Relaxed structures: Zr4AlAs

Films of Zr4AlAs with (101) faces were cut to different thicknesses. Each has the bulk's composition, and bare surfaces. Indices refer to the conventional cell of the ordered crystal (P4/mcc). The in-plane lattice was held at the bulk's, and all atoms relaxed.

Zr4AlAs (P4/mcc), relaxed in PBEsol:
{"group": "P4/mcc", "cell": {"a": 6.58, "c": 5.46}, "sites": [["Al", "2a", 0, 0, 0.25], ["As", "2c", 0.5, 0.5, 0.25], ["Zr", "8m", 0.1588, 0.3505, 0]]}

The (101) surface of Zr4AlAs (P4/mcc), 4.2 Å film, relaxed in r2SCAN:
12
Lattice="6.6594 0 0 0 8.6367 0 0 0 15.9456" pbc="T T F"
As 3.271 3.564 6.54
Zr 0.957 5.007 6.743
Al 0.039 7.822 6.73
Zr 4.152 0.756 6.769
Zr 4.404 6.028 7.392
Zr 1.196 1.797 7.677
Zr 5.463 3.319 8.269
Zr 2.255 7.725 8.554
Zr 5.703 0.109 9.203
Zr 2.508 4.36 9.176
Al 6.62 5.931 9.216
As 3.388 1.552 9.405

The (101) surface of Zr4AlAs (P4/mcc), 4.2 Å film, relaxed in PBEsol:
12
Lattice="6.5803 0 0 0 8.5506 0 0 0 15.9456" pbc="T T F"
As 3.238 3.543 6.569
Al 0.053 7.824 6.622
Zr 4.055 0.793 6.762
Zr 0.985 5.046 6.837
Zr 4.378 5.989 7.445
Zr 1.165 1.803 7.683
Zr 5.415 3.262 8.263
Zr 2.203 7.626 8.501
Zr 5.595 0.018 9.109
Zr 2.525 4.271 9.183
Al 6.527 5.791 9.324
As 3.342 1.522 9.377

The (101) surface of Zr4AlAs (P4/mcc), 6.3 Å film, relaxed in r2SCAN:
18
Lattice="6.6594 0 0 0 8.6367 0 0 0 18.0464" pbc="T T F"
As 3.257 3.647 6.566
Zr 0.876 4.959 6.623
Zr 4.477 1.029 6.666
Al 0.046 7.74 6.78
Zr 1.106 1.734 7.431
Zr 4.355 6.036 7.386
Zr 5.576 3.354 8.605
Zr 2.315 7.704 8.739
As 3.371 1.678 9.023
Al 0.006 5.996 9.023
Zr 2.315 4.288 9.307
Zr 5.576 0.001 9.442
Zr 1.106 1.621 10.615
Zr 4.355 5.956 10.66
Al 0.046 4.252 11.266
Zr 4.477 2.327 11.38
Zr 0.876 7.033 11.423
As 3.257 8.345 11.48

The (101) surface of Zr4AlAs (P4/mcc), 6.3 Å film, relaxed in PBEsol:
18
Lattice="6.5803 0 0 0 8.5506 0 0 0 18.0464" pbc="T T F"
Zr 4.336 0.886 6.711
As 3.253 3.549 6.651
Zr 0.917 4.899 6.66
Al 0.046 7.645 6.803
Zr 4.288 5.956 7.391
Zr 1.093 1.731 7.459
Zr 5.51 3.295 8.595
Zr 2.308 7.641 8.704
As 3.318 1.661 9.023
Al 0.008 5.936 9.023
Zr 2.308 4.231 9.343
Zr 5.51 0.027 9.452
Zr 1.093 1.591 10.587
Zr 4.288 5.917 10.656
Al 0.046 4.227 11.243
Zr 4.336 2.436 11.336
Zr 0.917 6.973 11.386
As 3.253 8.323 11.396

The (101) surface of Zr4AlAs (P4/mcc), 8.4 Å film, relaxed in r2SCAN:
24
Lattice="6.6594 0 0 0 8.6367 0 0 0 20.1473" pbc="T T F"
As 3.196 3.628 6.576
Zr 0.828 4.93 6.624
Zr 4.324 0.942 6.705
Al 0.022 7.722 6.757
Zr 4.346 5.994 7.366
Zr 1.068 1.731 7.481
Zr 5.521 3.384 8.546
Zr 2.347 7.721 8.575
Al 0.008 6.031 9.038
As 3.315 1.75 9.069
Zr 5.601 0.078 9.348
Zr 2.302 4.303 9.366
Zr 1.059 1.517 10.799
Zr 4.357 5.929 10.781
Al 6.652 4.2 11.109
As 3.345 8.482 11.079
Zr 4.312 2.51 11.572
Zr 1.138 6.848 11.602
Zr 5.592 8.5 12.666
Zr 2.314 4.238 12.781
Zr 2.336 0.653 13.442
Al 6.637 2.509 13.391
Zr 5.832 5.302 13.524
As 3.464 6.603 13.571

The (101) surface of Zr4AlAs (P4/mcc), 8.4 Å film, relaxed in PBEsol:
24
Lattice="6.5803 0 0 0 8.5506 0 0 0 20.1473" pbc="T T F"
Zr 4.255 0.885 6.746
As 3.187 3.555 6.654
Zr 0.845 4.868 6.664
Al 0.028 7.645 6.776
Zr 4.28 5.938 7.384
Zr 1.053 1.728 7.508
Zr 5.452 3.358 8.544
Zr 2.322 7.651 8.586
Al 0.009 5.978 9.049
As 3.274 1.733 9.086
Zr 5.532 0.086 9.354
Zr 2.283 4.262 9.375
Zr 1.048 1.493 10.794
Zr 4.298 5.867 10.772
Al 6.572 4.152 11.098
As 3.307 8.397 11.062
Zr 4.258 2.479 11.562
Zr 1.129 6.771 11.603
Zr 5.527 8.401 12.639
Zr 2.301 4.191 12.763
Zr 2.325 0.694 13.402
Al 6.552 2.485 13.371
Zr 5.735 5.262 13.483
As 3.393 6.574 13.493
